Relaxed structures: AgTaO3

Biaxial strain was applied to AgTaO3 in the (001) plane. Positive strain is tensile. Indices refer to the conventional cell of the ordered crystal (Pm-3m). The atoms and the rest of the lattice relaxed, so that the only stress is the imposed one.

AgTaO3 (Pm-3m), -1% biaxial strain in the (001) plane, relaxed in PBEsol (VASP):
{"group": "P4/mmm", "cell": {"a": 3.915, "c": 3.974}, "sites": [["Ag", "1d", 0.5, 0.5, 0.5], ["O", "1b", 0, 0, 0.5], ["O", "2f", 0, 0.5, 0], ["Ta", "1a", 0, 0, 0]]}

AgTaO3 (Pm-3m), -2% biaxial strain in the (001) plane, relaxed in PBEsol (VASP):
{"group": "P4/mmm", "cell": {"a": 3.876, "c": 3.994}, "sites": [["Ag", "1d", 0.5, 0.5, 0.5], ["O", "1b", 0, 0, 0.5], ["O", "2f", 0, 0.5, 0], ["Ta", "1a", 0, 0, 0]]}

AgTaO3 (Pm-3m), -3% biaxial strain in the (001) plane, relaxed in PBEsol (VASP):
{"group": "P4/mmm", "cell": {"a": 3.836, "c": 4.016}, "sites": [["Ag", "1d", 0.5, 0.5, 0.5], ["O", "1b", 0, 0, 0.5], ["O", "2f", 0, 0.5, 0], ["Ta", "1a", 0, 0, 0]]}

AgTaO3 (Pm-3m), -3% biaxial strain in the (001) plane, other dimensions held, relaxed in PBEsol (VASP):
{"group": "P4/mmm", "cell": {"a": 3.836, "c": 3.955}, "sites": [["Ag", "1d", 0.5, 0.5, 0.5], ["O", "1b", 0, 0, 0.5], ["O", "2f", 0, 0.5, 0], ["Ta", "1a", 0, 0, 0]]}
